Relaxed structures: AgAlS2

The amount of Bi in AgAlS2 was varied, by putting it in place of one S atom (4-fold site) in cells of 36, 16 and 8 atoms. In each cell the atoms and the lattice relaxed.

AgAlS2 (P3m1), relaxed in vdW-DF2 (VASP):
{"group": "P3m1", "cell": {"a": 3.618, "c": 7.113}, "sites": [["Ag", "1b", "1/3", "2/3", 0.0064], ["Al", "1a", 0, 0, 0.5355], ["S", "1b", "1/3", "2/3", 0.3594], ["S", "1c", "2/3", "1/3", 0.7336]]}

AgAlS2 (P3m1), relaxed in r2SCAN+D3(BJ) (our DFT code):
{"group": "P3m1", "cell": {"a": 3.492, "c": 6.822}, "sites": [["Ag", "1b", "1/3", "2/3", 0.0019], ["Al", "1a", 0, 0, 0.5368], ["S", "1b", "1/3", "2/3", 0.3551], ["S", "1c", "2/3", "1/3", 0.7412]]}

AgAlS2 (P3m1), relaxed in PBE0 (our DFT code):
{"group": "P3m1", "cell": {"a": 3.517, "c": 6.859}, "sites": [["Ag", "1b", "1/3", "2/3", 0.0018], ["Al", "1a", 0, 0, 0.537], ["S", "1b", "1/3", "2/3", 0.3569], ["S", "1c", "2/3", "1/3", 0.7393]]}

Bi substituting for S (4-fold site) in AgAlS2 (P3m1), 5.56% Bi, spin-polarized, relaxed in r2SCAN (our DFT code):
{"group": "R3m", "cell": {"a": 10.648, "c": 20.921}, "sites": [["Ag", "3a", 0, 0, 0.3328], ["Ag", "3a", 0, 0, 0.6674], ["Ag", "3a", 0, 0, 0.9861], ["Ag", "18c", 0.0376, 0.3671, 0.3368], ["Al", "9b", 0.2149, 0.4298, 0.8525], ["Al", "9b", 0.2206, 0.1103, 0.8453], ["Al", "9b", 0.2221, 0.4441, 0.1762], ["Bi", "3a", 0, 0, 0.1093], ["S", "3a", 0, 0, 0.4506], ["S", "3a", 0, 0, 0.7849], ["S", "9b", 0.1052, 0.5526, 0.9157], ["S", "9b", 0.11, 0.2199, 0.9124], ["S", "9b", 0.1105, 0.2209, 0.5771], ["S", "18c", 0.0028, 0.334, 0.4526]]}

Bi substituting for S (4-fold site) in AgAlS2 (P3m1), 5.56% Bi, spin-polarized, relaxed in PBEsol (our DFT code):
{"group": "R3m", "cell": {"a": 10.584, "c": 20.627}, "sites": [["Ag", "3a", 0, 0, 0.3297], ["Ag", "3a", 0, 0, 0.6665], ["Ag", "3a", 0, 0, 0.9865], ["Ag", "18c", 0.0451, 0.3776, 0.3366], ["Al", "9b", 0.2149, 0.4297, 0.8544], ["Al", "9b", 0.2197, 0.1098, 0.8458], ["Al", "9b", 0.2218, 0.4437, 0.1742], ["Bi", "3a", 0, 0, 0.1109], ["S", "3a", 0, 0, 0.4474], ["S", "3a", 0, 0, 0.7843], ["S", "9b", 0.1025, 0.5512, 0.9183], ["S", "9b", 0.1095, 0.219, 0.9148], ["S", "9b", 0.1098, 0.2196, 0.5761], ["S", "18c", 0.0028, 0.336, 0.4516]]}

Bi substituting for S (4-fold site) in AgAlS2 (P3m1), 5.56% Bi, spin-polarized, relaxed in vdW-DF2 (VASP):
{"group": "R3m", "cell": {"a": 10.976, "c": 21.724}, "sites": [["Ag", "3a", 0, 0, 0.3352], ["Ag", "3a", 0, 0, 0.6688], ["Ag", "3a", 0, 0, 0.988], ["Ag", "18c", 0.0332, 0.3589, 0.3376], ["Al", "9b", 0.2137, 0.4275, 0.8519], ["Al", "9b", 0.2213, 0.1107, 0.8443], ["Al", "9b", 0.2216, 0.1108, 0.51], ["Bi", "3a", 0, 0, 0.1108], ["S", "3a", 0, 0, 0.4529], ["S", "3a", 0, 0, 0.7856], ["S", "9b", 0.1051, 0.5525, 0.9138], ["S", "9b", 0.1092, 0.2185, 0.9091], ["S", "9b", 0.111, 0.2219, 0.576], ["S", "18c", 0.0009, 0.337, 0.1205]]}

Bi substituting for S (4-fold site) in AgAlS2 (P3m1), 5.56% Bi, spin-polarized, relaxed in r2SCAN+D3(BJ) (our DFT code):
{"group": "R3m", "cell": {"a": 10.568, "c": 20.814}, "sites": [["Ag", "3a", 0, 0, 0.3329], ["Ag", "3a", 0, 0, 0.6676], ["Ag", "3a", 0, 0, 0.9858], ["Ag", "18c", 0.0343, 0.364, 0.3365], ["Al", "9b", 0.2153, 0.4306, 0.8524], ["Al", "9b", 0.2211, 0.1105, 0.8455], ["Al", "9b", 0.2221, 0.4442, 0.1764], ["Bi", "3a", 0, 0, 0.1087], ["S", "3a", 0, 0, 0.4504], ["S", "3a", 0, 0, 0.7851], ["S", "9b", 0.1057, 0.5529, 0.9158], ["S", "9b", 0.1104, 0.2209, 0.5774], ["S", "9b", 0.1105, 0.2209, 0.913], ["S", "18c", 0.0026, 0.334, 0.4524]]}

Bi substituting for S (4-fold site) in AgAlS2 (P3m1), 12.5% Bi, spin-polarized, relaxed in r2SCAN (our DFT code):
{"group": "P3", "cell": {"a": 7.19, "c": 7.183}, "sites": [["Ag", "1c", "2/3", "1/3", 0.9376], ["Ag", "3d", 0.0878, 0.4351, 0.0461], ["Al", "1b", "1/3", "2/3", 0.5257], ["Al", "3d", 0.3097, 0.1458, 0.5484], ["Bi", "1c", "2/3", "1/3", 0.3099], ["S", "1a", 0, 0, 0.7327], ["S", "3d", 0.0061, 0.4999, 0.7203], ["S", "3d", 0.1653, 0.83, 0.3535]]}

Bi substituting for S (4-fold site) in AgAlS2 (P3m1), 12.5% Bi, spin-polarized, relaxed in PBEsol (our DFT code):
{"group": "P3", "cell": {"a": 7.144, "c": 7.099}, "sites": [["Ag", "1b", "1/3", "2/3", 0.9281], ["Ag", "3d", 0.0386, 0.2516, 0.0535], ["Al", "1a", 0, 0, 0.5214], ["Al", "3d", 0.5033, 0.0237, 0.5501], ["Bi", "1b", "1/3", "2/3", 0.3049], ["S", "1c", "2/3", "1/3", 0.7369], ["S", "3d", 0.162, 0.3259, 0.7211], ["S", "3d", 0.3319, 0.1677, 0.3485]]}

Bi substituting for S (4-fold site) in AgAlS2 (P3m1), 12.5% Bi, spin-polarized, relaxed in vdW-DF2 (VASP):
{"group": "P3", "cell": {"a": 7.597, "c": 7.381}, "sites": [["Ag", "1b", "1/3", "2/3", 0.9518], ["Ag", "3d", 0.2612, 0.0312, 0.0389], ["Al", "1a", 0, 0, 0.5435], ["Al", "3d", 0.4718, 0.0376, 0.5357], ["Bi", "1b", "1/3", "2/3", 0.3308], ["S", "1c", "2/3", "1/3", 0.7123], ["S", "3d", 0.1313, 0.3164, 0.7297], ["S", "3d", 0.3224, 0.1806, 0.3533]]}

Bi substituting for S (4-fold site) in AgAlS2 (P3m1), 12.5% Bi, spin-polarized, relaxed in r2SCAN+D3(BJ) (our DFT code):
{"group": "P3", "cell": {"a": 7.13, "c": 7.141}, "sites": [["Ag", "1c", "2/3", "1/3", 0.9378], ["Ag", "3d", 0.0894, 0.4296, 0.0439], ["Al", "1b", "1/3", "2/3", 0.5242], ["Al", "3d", 0.3099, 0.1463, 0.5496], ["Bi", "1c", "2/3", "1/3", 0.3097], ["S", "1a", 0, 0, 0.7375], ["S", "3d", 0.007, 0.5012, 0.7207], ["S", "3d", 0.1634, 0.83, 0.3531]]}

Bi substituting for S (4-fold site) in AgAlS2 (P3m1), 25% Bi, relaxed in r2SCAN (our DFT code):
8
Lattice="3.5903 0 0 -1.7951 -3.1093 0 0 0 -14.7117" pbc="T T T"
Ag -1.099 -2.735 -14.65
S 0.696 -1.698 -12.712
Al 2.491 -0.662 -11.386
S -1.099 -2.735 -10.127
Ag -1.099 -2.735 -7.762
S -1.099 -2.735 -5.381
Al 0.696 -1.698 -4.186
Bi 2.491 -0.662 -2.095

Bi substituting for S (4-fold site) in AgAlS2 (P3m1), 25% Bi, relaxed in PBEsol (our DFT code):
8
Lattice="3.5519 0 0 -1.776 -3.0761 0 0 0 -14.6807" pbc="T T T"
Ag -1.087 -2.706 -14.565
S 0.689 -1.68 -12.715
Al 2.465 -0.655 -11.367
S -1.087 -2.706 -10.109
Ag -1.087 -2.706 -7.762
S -1.087 -2.706 -5.401
Al 0.689 -1.68 -4.195
Bi 2.465 -0.655 -2.04

Bi substituting for S (4-fold site) in AgAlS2 (P3m1), 25% Bi, relaxed in WC (GPAW):
8
Lattice="3.5676 0 0 -1.7838 -3.0897 0 0 0 -14.5773" pbc="T T T"
Ag -1.092 -2.718 -14.488
S 0.692 -1.688 -12.638
Al 2.476 -0.658 -11.294
S -1.092 -2.718 -10.039
Ag -1.092 -2.718 -7.697
S -1.092 -2.718 -5.346
Al 0.692 -1.688 -4.141
Bi 2.476 -0.658 -2.032

Bi substituting for S (4-fold site) in AgAlS2 (P3m1), 25% Bi, relaxed in vdW-DF2 (VASP):
8
Lattice="3.6988 0 0 -1.8494 -3.2033 0 0 0 -15.5027" pbc="T T T"
Ag -1.132 -2.818 -15.405
S 0.717 -1.75 -13.279
Al 2.567 -0.682 -11.951
S -1.132 -2.818 -10.669
Ag -1.132 -2.818 -8.218
S -1.132 -2.818 -5.714
Al 0.717 -1.75 -4.528
Bi 2.567 -0.682 -2.206

Bi substituting for S (4-fold site) in AgAlS2 (P3m1), 25% Bi, relaxed in r2SCAN+D3(BJ) (our DFT code):
8
Lattice="3.564 0 0 -1.782 -3.0866 0 0 0 -14.6385" pbc="T T T"
Ag -1.091 -2.715 -14.57
S 0.691 -1.686 -12.66
Al 2.473 -0.657 -11.334
S -1.091 -2.715 -10.077
Ag -1.091 -2.715 -7.723
S -1.091 -2.715 -5.354
Al 0.691 -1.686 -4.16
Bi 2.473 -0.657 -2.08

Bi substituting for S (4-fold site) in AgAlS2 (P3m1), 25% Bi, relaxed in HSE06 (our DFT code):
8
Lattice="3.5865 0 0 -1.7932 -3.106 0 0 0 -14.762" pbc="T T T"
Ag -1.098 -2.732 -14.693
S 0.696 -1.697 -12.731
Al 2.489 -0.661 -11.417
S -1.098 -2.732 -10.161
Ag -1.098 -2.732 -7.791
S -1.098 -2.732 -5.405
Al 0.696 -1.697 -4.209
Bi 2.489 -0.661 -2.124
